Relaxed structures: Ti5SnSi2

In Ti5SnSi2, every Ti atom was replaced by Zr or Hf. Each began in the structure of Ti5SnSi2, and the atoms and the lattice relaxed within its symmetry.

Zr5SnSi2 (I4/mcm), relaxed in PBEsol (VASP):
{"group": "I4/mcm", "cell": {"a": 7.065, "c": 12.689}, "sites": [["Si", "8h", 0.1287, 0.3713, 0], ["Sn", "4a", 0, 0, 0.25], ["Zr", "4c", 0, 0, 0], ["Zr", "16l", 0.1652, 0.3348, 0.3583]]}

Hf5SnSi2 (I4/mcm), relaxed in PBEsol (VASP):
{"group": "I4/mcm", "cell": {"a": 6.975, "c": 12.481}, "sites": [["Hf", "4c", 0, 0, 0], ["Hf", "16l", 0.1612, 0.3388, 0.3562], ["Si", "8h", 0.1326, 0.3674, 0], ["Sn", "4a", 0, 0, 0.25]]}

Zr5SnSi2 (I4/mcm), held on the lattice of Ti5SnSi2, relaxed in r2SCAN (VASP):
{"group": "I4/mcm", "cell": {"a": 6.667, "c": 11.938}, "sites": [["Si", "8h", 0.1283, 0.3717, 0], ["Sn", "4a", 0, 0, 0.25], ["Zr", "4c", 0, 0, 0], ["Zr", "16l", 0.1635, 0.3365, 0.3545]]}

Zr5SnSi2 (I4/mcm), held on the lattice of Ti5SnSi2, relaxed in PBEsol (VASP):
{"group": "I4/mcm", "cell": {"a": 6.632, "c": 11.757}, "sites": [["Si", "8h", 0.1292, 0.3708, 0], ["Sn", "4a", 0, 0, 0.25], ["Zr", "4c", 0, 0, 0], ["Zr", "16l", 0.1629, 0.3371, 0.3533]]}
